Sr2PbF6 (Immm)

This crystal was derived from Ba2PbF6 (Immm) by replacing Ba by Sr.

Method
Structure relaxed by r2SCAN in the program VASP. Also run on that structure: the hybrid HSE06 (VASP). Relaxed separately: PBEsol (GPAW) and the machine-learned potential PET-MAD-S 1.6.

Computing times, on virtual CPUs of a shared Intel Xeon server
Method | k-points | One run
r2SCAN (VASP) | 6×6×6 | not given
PBEsol (GPAW) | 6×6×6 | 4.7 min on 2 CPUs
MGGAC (VASP) | 6×6×6 | not given
HSE06 (VASP) | 4×4×4 | not given
HSE06+BSE (VASP) | 5×5×5 | not given
PET-MAD-S 1.6 | n/a | under 1 s on 1 CPU
One run is the wall time to compute the 9-atom cell from scratch, at fixed geometry with those k-points, plus any analysis of its bands, orbitals and charges, which differs between methods. The time of a method with +BSE in its name includes its semilocal bands and screening, but not the run whose gap it borrows.

Spin-orbit coupling is left out of the properties listed below, though the crystal holds Pb.

Properties
Property | r2SCAN | HSE06 | PBEsol | PET-MAD-S 1.6
Band gap (eV) | 5.43 | 6.36 | 4.81 | n/a
Formation energy (eV/atom) | −3.704 | n/a | −3.403 | −3.717
Volume per atom (Å³) | 16.58 | n/a | 16.31 | 16.58
Bulk modulus (GPa) | 76 | n/a | 74 | 74
Harmonic-mean electron mass (m_e) | 0.854 | n/a | 0.863 | n/a
Harmonic-mean hole mass (m_e) | 3.17 | n/a | 3.05 | n/a
Shear modulus (GPa) | 31 | n/a | 30 | 32
Debye temperature from elasticity (K) | 312 | n/a | 304 | 314

In r2SCAN the gap is indirect; the valence edge is mainly F p and Pb s; the conduction edge is mainly Pb p. Excitons were added by the Bethe-Salpeter equation (HSE06+BSE, in VASP), on PBEsol bands moved rigidly to the gap of HSE06. In tests, such excitons' binding energies lay up to 35% above those of published calculations. The ions are held still. In a polar crystal their screening weakens the real binding, at times severalfold if it is well under 1 eV. The equation's k-mesh and limited bands can put its refractive index 5% off, or 10% near the absorption edge. HSE06's gap is often 1 to 3 eV too narrow in a wide-gap crystal, and about 1 eV in a thin film, which puts the excitons too low by as much, and an index up to 15% too high. In HSE06+BSE, the lowest direct exciton's binding energy is 1.55 eV, the lowest bright exciton's energy is 5.12 eV and the mean refractive index at 589 nm is 1.71. The binding energy counts from the smallest direct gap, and that exciton is bright.

Stability
At 0 K, PBEsol finds no imaginary vibration at the zone centre.

Structure
data_Sr2PbF6
_symmetry_space_group_name_H-M 'Immm'
_symmetry_Int_Tables_number 71
_cell_length_a 4.128
_cell_length_b 5.841
_cell_length_c 12.375
_cell_angle_alpha 90
_cell_angle_beta 90
_cell_angle_gamma 90
loop_
_atom_site_label
_atom_site_fract_x
_atom_site_fract_y
_atom_site_fract_z
F1 0 0.2441 0.5
F2 0 0.2531 0.1687
Sr1 0 0 0.3327
Pb1 0 0 0

Sr has 8 F at 2.51 to 2.52 Å; Pb has 8 F at 2.55 to 2.56 Å.